Orthorhombic Ti2NbVSi3Pd from first principles

This crystal was modelled from Ti2V2Si3Ge (Pm; itself made from TiSi by substitution) by replacing Ge by Pd, then making a 1 + 1 superlattice of V and Nb (001) planes (on the ordered crystal's own axes).

How was it computed?
We optimised the atoms and lattice with plane-wave PBEsol in Quantum ESPRESSO, keeping the symmetry. For comparison we relaxed it with the machine-learned potential PET-OMAD-S.

Computing times, on virtual CPUs of a shared server
Method | k-points | One run
PBEsol (Quantum ESPRESSO) | 10×9×5 | 85 s on 8 CPUs
rSCAN (Quantum ESPRESSO) | 10×9×5 | 6 min on 8 CPUs
PET-OMAD-S | n/a | under 1 s on 1 CPU
One run is the wall time to compute the 8-atom cell from scratch, at fixed geometry with those k-points, plus any analysis of its bands, orbitals and charges, which differs between methods.

The density of states is a broadened average over interpolated bands, and can be 20% or more from the value at the Fermi level itself.

Where are the atoms?
The crystal is orthorhombic (Pmm2). Its primitive cell in extended XYZ format, in Å:
8
Lattice="0 -3.4266 0 -4.1355 0 0 0 0 -7.9628" pbc="T T T"
Si -2.278 0 -6.041
Si -2.278 0 -1.918
Si -0.21 -1.713 -6.02
Ti -0.21 0 -4.067
Ti -0.21 0 -7.902
Nb -2.278 -1.713 -4.073
V -2.278 -1.713 -7.84
Pd -0.21 -1.713 -1.953

What is known of its stability?
At 0 K, PET-OMAD-S finds it unstable, with imaginary vibration in a supercell of 32 atoms (down to 30i cm⁻¹).

What does the calculation predict?
Method | Formation energy (eV/atom) | Volume per atom (Å³) | Bulk modulus (GPa) | Density of states within 0.4 eV of E_F (states/eV per atom)
PBEsol | −0.537 | 14.10 | n/a | 0.68
PET-OMAD-S | −0.549 | 14.12 | 164 | n/a

It has no band gap in PBEsol.